Pt3STe5 (R3)

Pt3STe5 was modelled from Pt3SSe5 (R3; itself made from PtSe2 by substitution) by replacing Se by Te.

Our DFT code relaxed the cell in r2SCAN+D3(BJ), with our DFT code's soft PAW datasets, plane waves to 500 eV, Gaussian smearing of 0.1 eV. A copy was also relaxed with the hybrid HSE06+D3(BJ) (our DFT code) and rVV10 (our DFT code).

Computing times, on virtual CPUs of a shared AMD EPYC server
Method | k-points | One run
r2SCAN+D3(BJ) (our DFT code) | 6×6×6 | 2.4 min on 1 CPU
r2SCAN+D3(BJ) (VASP) | 6×6×6 | not given
rVV10 (our DFT code) | 6×6×6 | 74 s on 1 CPU
r2SCAN (VASP) | 6×6×6 | not given
SCAN+rVV10 (VASP) | 6×6×6 | not given
HSE06+D3(BJ) (our DFT code) | 6×6×6 | 2.4 min on 8 CPUs
One run is the wall time to compute the 9-atom cell from scratch, at fixed geometry with those k-points, plus any analysis of its bands, orbitals and charges, which differs between methods.

The formation energy's elemental references include the S8 molecule. HSE06+D3(BJ) (our DFT code): In tests on layered crystals, this functional made a layer's own lattice about 1% too small, and put the layers about 3% too close. HSE06+D3(BJ) tends to make a metal's bands too wide and its moments too large, so a GGA is often nearer to measurement. The density of states is a broadened average over interpolated bands, and can be 20% or more from the value at the Fermi level itself.

The crystal is trigonal (R3). Its primitive cell in JSON:
{"lattice_angstrom": [[3.4257, 1.9778, 5.2864], [-3.4257, 1.9778, 5.2864], [0.0, -3.9557, 5.2864]], "species": ["S", "Te", "Te", "Te", "Te", "Te", "Pt", "Pt", "Pt"], "fractional": [[0.073, 0.073, 0.073], [0.9174, 0.255, 0.5712], [0.4212, 0.4212, 0.4212], [0.5712, 0.9174, 0.255], [0.255, 0.5712, 0.9174], [0.7567, 0.7567, 0.7567], [0.3257, 0.9999, 0.6799], [0.9999, 0.6799, 0.3257], [0.6799, 0.3257, 0.9999]]}

At 0 K, r2SCAN+D3(BJ) finds no imaginary vibration at the zone centre.

Property | r2SCAN+D3(BJ) | HSE06+D3(BJ) | rVV10
Formation energy (eV/atom) | −0.414 | −0.479 | −0.340
Volume per atom (Å³) | 23.88 | 22.09 | 25.44
Bulk modulus (GPa) | n/a | n/a | 52
Density of states within 0.4 eV of E_F (states/eV per atom) | 0.35 | 0.28 | 0.40

It has no band gap in r2SCAN+D3(BJ), and the states at the Fermi level are mainly Te p and Pt d. It has none in HSE06+D3(BJ) either.